Crystal record: Ba3CaH4N4 (I4mm)

Ba3CaH4N4 was derived from SrHN (I4mm) by replacing Sr by Ba, then replacing 25% of the Ba by Ca in an ordered pattern.

We optimised the atoms and lattice with plane-wave r2SCAN in our DFT code, keeping the symmetry. We then ran the hybrid HSE06 (Quantum ESPRESSO) on the result. For comparison we relaxed it with PBEsol (our DFT code).

Computing times, on virtual CPUs of a shared AMD EPYC server
Method | k-points | One run
r2SCAN (our DFT code) | 4×4×4 | 24 s on 1 CPU
PBEsol (our DFT code) | 4×4×4 | 16 s on 1 CPU
TPSS (VASP) | 4×4×4 | not given
TASK (VASP) | 4×4×4 | not given
HSE06 (Quantum ESPRESSO) | 3×3×3 | not given
PBE0 (our DFT code) | 3×3×3 | 40 s on 1 CPU
One run is the wall time to compute the 12-atom cell from scratch, at fixed geometry with those k-points, plus any analysis of its bands, orbitals and charges, which differs between methods.

A machine-learned potential finds that this structure, once disturbed, distorts and gains at least 17 meV per atom.

data_Ba3CaH4N4
_symmetry_space_group_name_H-M 'I4mm'
_symmetry_Int_Tables_number 107
_cell_length_a 5.571
_cell_length_b 5.571
_cell_length_c 12.456
_cell_angle_alpha 90
_cell_angle_beta 90
_cell_angle_gamma 90
loop_
_atom_site_label
_atom_site_fract_x
_atom_site_fract_y
_atom_site_fract_z
H1 0 0 0.7366
H2 0 0.5 0.46
H3 0 0 0.2036
N1 0 0 0.8194
N2 0 0.5 0.0428
N3 0 0 0.2869
Ca1 0 0 0.9994
Ba1 0 0.5 0.2477
Ba2 0 0 0.4914

Property | Method and value
Band gap (eV) | r2SCAN gives 1.96, HSE06 gives 2.54, PBEsol gives 1.45
Formation energy (eV/atom) | r2SCAN gives −0.730, PBEsol gives −0.681
Volume per atom (Å³) | r2SCAN gives 16.11, PBEsol gives 15.58
Harmonic-mean electron mass (m_e) | r2SCAN gives 0.343, PBEsol gives 0.315

In r2SCAN the gap is direct in this ordered cell; the valence edge is mainly N p. TASK in the program VASP disagrees on the harmonic-mean electron mass, giving 0.502 m_e. PBE0 typically makes a semiconductor's gap 0.5 eV too wide. The hybrid PBE0 in our DFT code disagrees on the band gap, giving 3.33 eV.

At 0 K, r2SCAN finds it unstable, with imaginary vibration at the zone centre (down to 99i cm⁻¹).